Relaxed structures: RbNa5S6

Biaxial strain was applied to RbNa5S6 in the (010) plane. Positive strain is tensile. Indices refer to the conventional cell of the ordered crystal (Amm2). On the hexagonal axes of the simpler crystal in which Na and Rb aren't told apart, (010) is of the type {10-10}. The atoms and the rest of the lattice relaxed, so that the only stress is the imposed one.

RbNa5S6 (Amm2), -1.5% biaxial strain in the (010) plane, relaxed in LDA (GPAW):
{"group": "Amm2", "cell": {"a": 5.139, "b": 13.481, "c": 7.697}, "sites": [["Na", "2b", 0.5, 0, 0.3575], ["Na", "4d", 0, 0.1563, 0.1574], ["Na", "4e", 0.5, 0.1744, 0.8205], ["Rb", "2a", 0, 0, 0.6835], ["S", "4c", 0.2942, 0, 0.0267], ["S", "8f", 0.2091, 0.1794, 0.4875]]}

RbNa5S6 (Amm2), +1.5% biaxial strain in the (010) plane, relaxed in LDA (GPAW):
{"group": "Amm2", "cell": {"a": 5.296, "b": 13.148, "c": 7.932}, "sites": [["Na", "2b", 0.5, 0, 0.646], ["Na", "4d", 0, 0.1558, 0.8405], ["Na", "4e", 0.5, 0.1755, 0.1787], ["Rb", "2a", 0, 0, 0.3063], ["S", "4c", 0.3001, 0, 0.9741], ["S", "8f", 0.2031, 0.1783, 0.5153]]}

RbNa5S6 (Amm2), +3% biaxial strain in the (010) plane, relaxed in LDA (GPAW):
{"group": "Amm2", "cell": {"a": 5.374, "b": 12.989, "c": 8.049}, "sites": [["Na", "2b", 0.5, 0, 0.6477], ["Na", "4d", 0, 0.1558, 0.8401], ["Na", "4e", 0.5, 0.1756, 0.1756], ["Rb", "2a", 0, 0, 0.3023], ["S", "4c", 0.3029, 0, 0.9748], ["S", "8f", 0.2001, 0.1776, 0.5173]]}

RbNa5S6 (Amm2), +3% biaxial strain in the (010) plane, other dimensions held, relaxed in LDA (GPAW):
{"group": "Amm2", "cell": {"a": 5.374, "b": 13.313, "c": 8.049}, "sites": [["Na", "2b", 0.5, 0, 0.6488], ["Na", "4d", 0, 0.156, 0.8413], ["Na", "4e", 0.5, 0.1765, 0.1738], ["Rb", "2a", 0, 0, 0.3064], ["S", "4c", 0.3024, 0, 0.9755], ["S", "8f", 0.2002, 0.1778, 0.5159]]}
